Relaxed structures: SnGeSeTe

One point defect at a time was put into SnGeSeTe: Te vacancy (site 1 of 3); Ge-on-Te antisite (site 2 of 3); Ge interstitial. The perfect cell has 48 atoms. Its lattice was held, and the atoms relaxed.

SnGeSeTe (P3m1), relaxed in r2SCAN (our DFT code):
{"group": "P3m1", "cell": {"a": 4.205, "c": 22.054}, "sites": [["Ge", "1a", 0, 0, 0.9922], ["Ge", "1b", "1/3", "2/3", 0.6596], ["Ge", "1c", "2/3", "1/3", 0.3264], ["Se", "1a", 0, 0, 0.271], ["Se", "1a", 0, 0, 0.7525], ["Se", "1b", "1/3", "2/3", 0.4187], ["Sn", "1a", 0, 0, 0.4839], ["Sn", "1b", "1/3", "2/3", 0.168], ["Sn", "1c", "2/3", "1/3", 0.8176], ["Te", "1b", "1/3", "2/3", 0.9264], ["Te", "1c", "2/3", "1/3", 0.0899], ["Te", "1c", "2/3", "1/3", 0.5937]]}

SnGeSeTe (P3m1), relaxed in PBEsol (our DFT code):
{"group": "P3m1", "cell": {"a": 4.178, "c": 20.878}, "sites": [["Ge", "1a", 0, 0, 0.0037], ["Ge", "1b", "1/3", "2/3", 0.6702], ["Ge", "1c", "2/3", "1/3", 0.3363], ["Se", "1a", 0, 0, 0.2527], ["Se", "1a", 0, 0, 0.7321], ["Se", "1c", "2/3", "1/3", 0.5868], ["Sn", "1a", 0, 0, 0.5137], ["Sn", "1b", "1/3", "2/3", 0.18], ["Sn", "1c", "2/3", "1/3", 0.8264], ["Te", "1b", "1/3", "2/3", 0.4089], ["Te", "1b", "1/3", "2/3", 0.9126], ["Te", "1c", "2/3", "1/3", 0.0765]]}

SnGeSeTe (P3m1), relaxed in LDA (CP2K):
{"group": "P3m1", "cell": {"a": 4.149, "c": 20.88}, "sites": [["Ge", "1a", 0, 0, 0.0046], ["Ge", "1b", "1/3", "2/3", 0.3372], ["Ge", "1c", "2/3", "1/3", 0.6711], ["Se", "1a", 0, 0, 0.2516], ["Se", "1a", 0, 0, 0.7315], ["Se", "1b", "1/3", "2/3", 0.5857], ["Sn", "1a", 0, 0, 0.5147], ["Sn", "1b", "1/3", "2/3", 0.8271], ["Sn", "1c", "2/3", "1/3", 0.181], ["Te", "1b", "1/3", "2/3", 0.0761], ["Te", "1c", "2/3", "1/3", 0.4086], ["Te", "1c", "2/3", "1/3", 0.9109]]}

A neutral Te vacancy (site 1 of 3) in SnGeSeTe (P3m1), 48-atom cell, relaxed in r2SCAN (our DFT code):
{"group": "P3m1", "cell": {"a": 8.409, "c": 22.054}, "sites": [["Ge", "1a", 0, 0, 0.3255], ["Ge", "1b", "1/3", "2/3", 0.659], ["Ge", "1c", "2/3", "1/3", 0.9947], ["Ge", "3d", 0.1657, 0.3314, 0.9971], ["Ge", "3d", 0.3333, 0.1666, 0.6594], ["Ge", "3d", 0.5041, 0.0081, 0.3233], ["Se", "1b", "1/3", "2/3", 0.4178], ["Se", "1c", "2/3", "1/3", 0.264], ["Se", "1c", "2/3", "1/3", 0.753], ["Se", "3d", 0.1654, 0.3307, 0.2698], ["Se", "3d", 0.1666, 0.3332, 0.7533], ["Se", "3d", 0.336, 0.168, 0.4162], ["Sn", "1a", 0, 0, 0.8186], ["Sn", "1b", "1/3", "2/3", 0.1687], ["Sn", "1c", "2/3", "1/3", 0.4822], ["Sn", "3d", 0.167, 0.3341, 0.4823], ["Sn", "3d", 0.2959, 0.148, 0.1658], ["Sn", "3d", 0.5004, 0.0007, 0.8188], ["Te", "1a", 0, 0, 0.5938], ["Te", "1b", "1/3", "2/3", 0.9313], ["Te", "3d", 0.0005, 0.5002, 0.593], ["Te", "3d", 0.3335, 0.1667, 0.9288], ["Te", "3d", 0.5016, 0.0032, 0.0937]]}

A neutral Te vacancy (site 1 of 3) in SnGeSeTe (P3m1), 48-atom cell, relaxed in PBEsol (our DFT code):
{"group": "P3m1", "cell": {"a": 8.355, "c": 20.878}, "sites": [["Ge", "1a", 0, 0, 0.329], ["Ge", "1b", "1/3", "2/3", 0.6638], ["Ge", "1c", "2/3", "1/3", 0.999], ["Ge", "3d", 0.1691, 0.3382, 0.0013], ["Ge", "3d", 0.3293, 0.1646, 0.6637], ["Ge", "3d", 0.5088, 0.0176, 0.3275], ["Se", "1b", "1/3", "2/3", 0.4125], ["Se", "1c", "2/3", "1/3", 0.2607], ["Se", "1c", "2/3", "1/3", 0.7472], ["Se", "3d", 0.1647, 0.3294, 0.2669], ["Se", "3d", 0.1663, 0.3326, 0.7478], ["Se", "3d", 0.3385, 0.1692, 0.4106], ["Sn", "1a", 0, 0, 0.8219], ["Sn", "1b", "1/3", "2/3", 0.1744], ["Sn", "1c", "2/3", "1/3", 0.4859], ["Sn", "3d", 0.1693, 0.3386, 0.485], ["Sn", "3d", 0.2868, 0.1434, 0.17], ["Sn", "3d", 0.5021, 0.0042, 0.8213], ["Te", "1a", 0, 0, 0.5905], ["Te", "1b", "1/3", "2/3", 0.9277], ["Te", "3d", 0.001, 0.5005, 0.5903], ["Te", "3d", 0.3339, 0.167, 0.9255], ["Te", "3d", 0.501, 0.002, 0.0901]]}

A neutral Te vacancy (site 1 of 3) in SnGeSeTe (P3m1), 48-atom cell, relaxed in LDA (CP2K):
{"group": "P3m1", "cell": {"a": 8.299, "c": 20.88}, "sites": [["Ge", "1a", 0, 0, 0.9978], ["Ge", "1b", "1/3", "2/3", 0.3286], ["Ge", "1c", "2/3", "1/3", 0.6625], ["Ge", "3d", 0.1678, 0.3355, 0.6628], ["Ge", "3d", 0.3201, 0.16, 0.3264], ["Ge", "3d", 0.5005, 0.001, 0.0002], ["Se", "1a", 0, 0, 0.2611], ["Se", "1a", 0, 0, 0.7486], ["Se", "1c", "2/3", "1/3", 0.4134], ["Se", "3d", 0.0005, 0.5002, 0.7491], ["Se", "3d", 0.0023, 0.5012, 0.2681], ["Se", "3d", 0.1648, 0.3296, 0.4121], ["Sn", "1a", 0, 0, 0.4844], ["Sn", "1b", "1/3", "2/3", 0.8203], ["Sn", "1c", "2/3", "1/3", 0.1736], ["Sn", "3d", 0.1875, 0.3749, 0.1694], ["Sn", "3d", 0.331, 0.1655, 0.8204], ["Sn", "3d", 0.5018, 0.0036, 0.4841], ["Te", "1b", "1/3", "2/3", 0.5912], ["Te", "1c", "2/3", "1/3", 0.9282], ["Te", "3d", 0.1665, 0.3331, 0.9261], ["Te", "3d", 0.3314, 0.1657, 0.0919], ["Te", "3d", 0.3339, 0.1669, 0.5908]]}

A neutral Ge-on-Te antisite (site 2 of 3) in SnGeSeTe (P3m1), 48-atom cell, relaxed in r2SCAN (our DFT code):
{"group": "P3m1", "cell": {"a": 8.409, "c": 22.054}, "sites": [["Ge", "1a", 0, 0, 0.3284], ["Ge", "1a", 0, 0, 0.5839], ["Ge", "1b", "1/3", "2/3", 0.6567], ["Ge", "1c", "2/3", "1/3", 0.9925], ["Ge", "3d", 0.005, 0.5025, 0.3308], ["Ge", "3d", 0.1671, 0.3342, 0.9936], ["Ge", "3d", 0.3033, 0.1516, 0.6476], ["Se", "1b", "1/3", "2/3", 0.4206], ["Se", "1c", "2/3", "1/3", 0.2731], ["Se", "1c", "2/3", "1/3", 0.7517], ["Se", "3d", 0.1666, 0.3331, 0.7504], ["Se", "3d", 0.1672, 0.3344, 0.2725], ["Se", "3d", 0.3329, 0.1665, 0.4183], ["Sn", "1a", 0, 0, 0.8143], ["Sn", "1b", "1/3", "2/3", 0.171], ["Sn", "1c", "2/3", "1/3", 0.4828], ["Sn", "3d", 0.1596, 0.3192, 0.4887], ["Sn", "3d", 0.3348, 0.1674, 0.1722], ["Sn", "3d", 0.5018, 0.0037, 0.8151], ["Te", "1a", 0, 0, 0.0947], ["Te", "1b", "1/3", "2/3", 0.9281], ["Te", "3d", 0.3325, 0.1662, 0.927], ["Te", "3d", 0.5001, 0.0002, 0.591], ["Te", "3d", 0.5002, 0.0004, 0.0934]]}

A neutral Ge-on-Te antisite (site 2 of 3) in SnGeSeTe (P3m1), 48-atom cell, relaxed in PBEsol (our DFT code):
{"group": "P3m1", "cell": {"a": 8.355, "c": 20.878}, "sites": [["Ge", "1a", 0, 0, 0.3316], ["Ge", "1a", 0, 0, 0.5849], ["Ge", "1b", "1/3", "2/3", 0.6619], ["Ge", "1c", "2/3", "1/3", 0.9962], ["Ge", "3d", 0.0098, 0.5049, 0.335], ["Ge", "3d", 0.1676, 0.3353, 0.9976], ["Ge", "3d", 0.3026, 0.1513, 0.6539], ["Se", "1b", "1/3", "2/3", 0.4144], ["Se", "1c", "2/3", "1/3", 0.2679], ["Se", "1c", "2/3", "1/3", 0.7466], ["Se", "3d", 0.1659, 0.3317, 0.7451], ["Se", "3d", 0.167, 0.3339, 0.2682], ["Se", "3d", 0.3328, 0.1664, 0.413], ["Sn", "1a", 0, 0, 0.8177], ["Sn", "1b", "1/3", "2/3", 0.175], ["Sn", "1c", "2/3", "1/3", 0.4855], ["Sn", "3d", 0.1568, 0.3135, 0.4933], ["Sn", "3d", 0.3356, 0.1678, 0.1771], ["Sn", "3d", 0.5032, 0.0064, 0.8171], ["Te", "1a", 0, 0, 0.0899], ["Te", "1b", "1/3", "2/3", 0.9243], ["Te", "3d", 0.3327, 0.1664, 0.9228], ["Te", "3d", 0.5002, 0.0003, 0.0888], ["Te", "3d", 0.5005, 0.001, 0.5896]]}

A neutral Ge-on-Te antisite (site 2 of 3) in SnGeSeTe (P3m1), 48-atom cell, relaxed in LDA (CP2K):
{"group": "P3m1", "cell": {"a": 8.299, "c": 20.88}, "sites": [["Ge", "1a", 0, 0, 0.3308], ["Ge", "1a", 0, 0, 0.5849], ["Ge", "1b", "1/3", "2/3", 0.6603], ["Ge", "1c", "2/3", "1/3", 0.9956], ["Ge", "3d", 0.0077, 0.5039, 0.3339], ["Ge", "3d", 0.1678, 0.3355, 0.9966], ["Ge", "3d", 0.3016, 0.1508, 0.6528], ["Se", "1b", "1/3", "2/3", 0.4162], ["Se", "1c", "2/3", "1/3", 0.2695], ["Se", "1c", "2/3", "1/3", 0.7468], ["Se", "3d", 0.1658, 0.3316, 0.7463], ["Se", "3d", 0.167, 0.334, 0.2691], ["Se", "3d", 0.333, 0.1665, 0.4141], ["Sn", "1a", 0, 0, 0.8166], ["Sn", "1b", "1/3", "2/3", 0.1747], ["Sn", "1c", "2/3", "1/3", 0.4845], ["Sn", "3d", 0.1578, 0.3155, 0.4917], ["Sn", "3d", 0.3348, 0.1674, 0.1764], ["Sn", "3d", 0.5032, 0.0064, 0.8158], ["Te", "1a", 0, 0, 0.0921], ["Te", "1b", "1/3", "2/3", 0.9246], ["Te", "3d", 0.3329, 0.1664, 0.9236], ["Te", "3d", 0.5002, 0.0003, 0.091], ["Te", "3d", 0.5005, 0.001, 0.5899]]}

A neutral Ge interstitial in SnGeSeTe (P3m1), 48-atom cell, relaxed in r2SCAN (our DFT code) (doubtful: the cells may differ in a second way, such as a distortion that only some of them made, so their differences needn't come from the stated change):
{"group": "P3m1", "cell": {"a": 8.409, "c": 22.054}, "sites": [["Ge", "1a", 0, 0, 0.3039], ["Ge", "1a", 0, 0, 0.4207], ["Ge", "1b", "1/3", "2/3", 0.681], ["Ge", "1c", "2/3", "1/3", 0.0134], ["Ge", "3d", 0.1764, 0.3528, 0.0015], ["Ge", "3d", 0.304, 0.152, 0.6803], ["Ge", "3d", 0.5204, 0.0408, 0.3419], ["Se", "1b", "1/3", "2/3", 0.4289], ["Se", "1c", "2/3", "1/3", 0.2698], ["Se", "1c", "2/3", "1/3", 0.7562], ["Se", "3d", 0.163, 0.326, 0.2479], ["Se", "3d", 0.1665, 0.333, 0.7432], ["Se", "3d", 0.3737, 0.1868, 0.4091], ["Sn", "1a", 0, 0, 0.8403], ["Sn", "1b", "1/3", "2/3", 0.1811], ["Sn", "1c", "2/3", "1/3", 0.5078], ["Sn", "3d", 0.1785, 0.3571, 0.507], ["Sn", "3d", 0.322, 0.161, 0.1737], ["Sn", "3d", 0.5083, 0.0167, 0.8309], ["Te", "1a", 0, 0, 0.0864], ["Te", "1a", 0, 0, 0.6014], ["Te", "1b", "1/3", "2/3", 0.9248], ["Te", "3d", 0.0019, 0.501, 0.5925], ["Te", "3d", 0.0057, 0.5029, 0.0781], ["Te", "3d", 0.3358, 0.1679, 0.9188]]}

A neutral Ge interstitial in SnGeSeTe (P3m1), 48-atom cell, relaxed in PBEsol (our DFT code) (doubtful: the cells may differ in a second way, such as a distortion that only some of them made, so their differences needn't come from the stated change):
{"group": "P3m1", "cell": {"a": 8.355, "c": 20.878}, "sites": [["Ge", "1a", 0, 0, 0.306], ["Ge", "1a", 0, 0, 0.428], ["Ge", "1b", "1/3", "2/3", 0.6773], ["Ge", "1c", "2/3", "1/3", 0.0088], ["Ge", "3d", 0.1681, 0.3361, 0.0021], ["Ge", "3d", 0.3206, 0.1603, 0.6786], ["Ge", "3d", 0.5069, 0.0138, 0.3367], ["Se", "1b", "1/3", "2/3", 0.4139], ["Se", "1c", "2/3", "1/3", 0.2616], ["Se", "1c", "2/3", "1/3", 0.7491], ["Se", "3d", 0.1665, 0.333, 0.7471], ["Se", "3d", 0.1678, 0.3357, 0.2596], ["Se", "3d", 0.3683, 0.1842, 0.4076], ["Sn", "1a", 0, 0, 0.8336], ["Sn", "1b", "1/3", "2/3", 0.1795], ["Sn", "1c", "2/3", "1/3", 0.499], ["Sn", "3d", 0.1762, 0.3523, 0.5025], ["Sn", "3d", 0.3322, 0.1661, 0.1768], ["Sn", "3d", 0.5028, 0.0055, 0.8282], ["Te", "1a", 0, 0, 0.0834], ["Te", "1a", 0, 0, 0.5986], ["Te", "1b", "1/3", "2/3", 0.9223], ["Te", "3d", 0.0008, 0.5004, 0.5951], ["Te", "3d", 0.0026, 0.5013, 0.0849], ["Te", "3d", 0.3362, 0.1681, 0.9237]]}

A neutral Ge interstitial in SnGeSeTe (P3m1), 48-atom cell, relaxed in LDA (CP2K) (doubtful: the cells may differ in a second way, such as a distortion that only some of them made, so their differences needn't come from the stated change):
{"group": "P3m1", "cell": {"a": 8.299, "c": 20.88}, "sites": [["Ge", "1a", 0, 0, 0.0081], ["Ge", "1b", "1/3", "2/3", 0.3069], ["Ge", "1b", "1/3", "2/3", 0.4267], ["Ge", "1c", "2/3", "1/3", 0.677], ["Ge", "3d", 0.0051, 0.5025, 0.0069], ["Ge", "3d", 0.1669, 0.3337, 0.6836], ["Ge", "3d", 0.3386, 0.1693, 0.3408], ["Se", "1a", 0, 0, 0.2555], ["Se", "1a", 0, 0, 0.7466], ["Se", "1c", "2/3", "1/3", 0.4092], ["Se", "3d", 0.1487, 0.2975, 0.4032], ["Se", "3d", 0.5001, 0.0003, 0.744], ["Se", "3d", 0.5006, 0.0012, 0.2557], ["Sn", "1a", 0, 0, 0.4957], ["Sn", "1b", "1/3", "2/3", 0.834], ["Sn", "1c", "2/3", "1/3", 0.1792], ["Sn", "3d", 0.1629, 0.3259, 0.1811], ["Sn", "3d", 0.336, 0.168, 0.8328], ["Sn", "3d", 0.5008, 0.0017, 0.5091], ["Te", "1b", "1/3", "2/3", 0.0814], ["Te", "1b", "1/3", "2/3", 0.5985], ["Te", "1c", "2/3", "1/3", 0.9195], ["Te", "3d", 0.1659, 0.3319, 0.9197], ["Te", "3d", 0.3308, 0.1654, 0.5916], ["Te", "3d", 0.335, 0.1675, 0.0823]]}
